CaAu4In2Sn (R-3m)

CaAu4In2Sn was derived from CaPd4In2Sn (R-3m) by replacing Pd by Au.

PBEsol: plane-wave DFT, gave the structure
HSE06: hybrid DFT, relaxed for itself
PET-OMat-S: machine-learned potential, relaxed for itself
HSE03: hybrid DFT, relaxed for itself

Computing times, on virtual CPUs of a shared AMD EPYC server
Method | k-points | One run
PBEsol | 8×8×8 | 79 s on 1 CPU
HSE06 | 7×7×7 | 2.1 min on 8 CPUs
HSE03 | 7×7×7 | 2.1 min on 8 CPUs
PET-OMat-S | n/a | under 1 s on 1 CPU
One run is the wall time to compute the 8-atom cell from scratch, at fixed geometry with those k-points, plus any analysis of its bands, orbitals and charges, which differs between methods.

HSE06 tends to make a metal's bands too wide and its moments too large, so a GGA is often nearer to measurement. HSE03 tends to make a metal's bands too wide and its moments too large, so a GGA is often nearer to measurement. HSE03 is the screened hybrid HSE with about the range that was first printed for it, which is shorter than HSE06's. The density of states is a broadened average over interpolated bands, and can be 20% or more from the value at the Fermi level itself.

The crystal is trigonal (R-3m). Its primitive cell in fractional coordinates:
a, b, c = 4.788, 4.788, 8.841 Å; α, β, γ = 105.71°, 105.71°, 60°
Ca 0 0 0
Au 0.1246 0.1246 0.3739
Au 0.8754 0.8754 0.6261
Au 0.3836 0.3836 0.1509
Au 0.6164 0.6164 0.8491
In 0.2562 0.2562 0.7685
In 0.7438 0.7438 0.2315
Sn 0.5 0.5 0.5

At 0 K, PBEsol finds no imaginary vibration at the zone centre, though PET-OMat-S finds a vibration that is very soft or unstable.

Formation energy (eV/atom): PBEsol gives −0.338, HSE06 gives −0.306, PET-OMat-S gives −0.359
Volume per atom (Å³): PBEsol gives 20.84, HSE06 gives 21.63, PET-OMat-S gives 22.15, HSE03 gives 21.74
Bulk modulus (GPa): PET-OMat-S gives 59
Density of states at E_F (states/eV per atom): PBEsol gives 0.36, HSE06 gives 0.32, HSE03 gives 0.33
Highest phonon at Γ (cm⁻¹): PBEsol gives 190, PET-OMat-S gives 174

It has no band gap in PBEsol. It has none in HSE06 or HSE03 either. r2SCAN in a DFT program has no result, as it relaxes the crystal to another structure.